Relaxed structures: ZrRuN2

Films of ZrRuN2 with (11-20) faces were cut to different thicknesses. Each has the bulk's composition, and bare surfaces. The in-plane lattice was held at the bulk's, and all atoms relaxed.

The (11-20) surface of ZrRuN2 (R-3m), 5.0 Å film, relaxed in PBE (Quantum ESPRESSO):
12
Lattice="4.8757 0 0 -2.2555 5.2824 0 0 0 16.316" pbc="T T F"
Zr 2.438 0 6.582
N 0.509 1.31 6.555
Ru -1.128 2.641 6.577
N 2.111 3.972 6.555
Ru 0 0 8.158
N 3.168 1.315 8.158
Zr 1.31 2.641 8.158
N -0.548 3.968 8.158
Zr 2.438 0 9.734
Ru -1.128 2.641 9.739
N 0.509 1.31 9.761
N 2.111 3.972 9.761

The (11-20) surface of ZrRuN2 (R-3m), 6.6 Å film, relaxed in PBE (Quantum ESPRESSO):
16
Lattice="4.8757 0 0 -2.2555 5.2824 0 0 0 17.974" pbc="T T F"
N 0.593 1.286 6.519
N 2.028 3.997 6.519
Zr 2.438 0 6.645
Ru -1.128 2.641 6.577
Zr 1.31 2.641 7.999
Ru 0 0 8.093
N 3.206 1.355 8.146
N -0.586 3.928 8.146
N 0.542 1.286 9.828
N 2.078 3.996 9.828
Ru -1.128 2.641 9.881
Zr 2.438 0 9.975
Zr 1.31 2.641 11.329
Ru 0 0 11.397
N 3.155 1.355 11.455
N -0.535 3.927 11.455

The (11-20) surface of ZrRuN2 (R-3m), 8.3 Å film, relaxed in PBE (Quantum ESPRESSO):
20
Lattice="4.8757 0 0 -2.2555 5.2824 0 0 0 19.632" pbc="T T F"
N 0.573 1.292 6.547
N 2.048 3.99 6.547
Zr 2.438 0 6.629
Ru -1.128 2.641 6.601
Ru 0 0 8.098
Zr 1.31 2.641 8.073
N 3.203 1.343 8.159
N -0.582 3.94 8.159
Zr 2.438 0 9.816
N 0.59 1.292 9.816
Ru -1.128 2.641 9.816
N 2.03 3.99 9.816
Ru 0 0 11.534
N 3.203 1.343 11.473
N -0.582 3.94 11.473
Zr 1.31 2.641 11.559
Zr 2.438 0 13.003
Ru -1.128 2.641 13.031
N 0.573 1.292 13.085
N 2.048 3.99 13.085

The (11-20) surface of ZrRuN2 (R-3m), 9.9 Å film, relaxed in PBE (Quantum ESPRESSO):
24
Lattice="4.8757 0 0 -2.2555 5.2824 0 0 0 21.29" pbc="T T F"
N 0.59 1.276 6.521
N 2.03 4.006 6.521
Zr 2.438 0 6.643
Ru -1.128 2.641 6.578
Zr 1.31 2.641 8.002
Ru 0 0 8.1
N 3.219 1.358 8.142
N -0.599 3.924 8.142
N 0.582 1.289 9.829
Ru -1.128 2.641 9.83
N 2.039 3.993 9.829
Zr 2.438 0 9.907
Zr 1.31 2.641 11.383
Ru 0 0 11.46
N 3.166 1.352 11.461
N -0.546 3.93 11.461
N 0.529 1.283 13.148
N 2.092 3.999 13.148
Ru -1.128 2.641 13.19
Zr 2.438 0 13.288
Zr 1.31 2.641 14.647
Ru 0 0 14.712
N 3.158 1.365 14.769
N -0.538 3.918 14.769
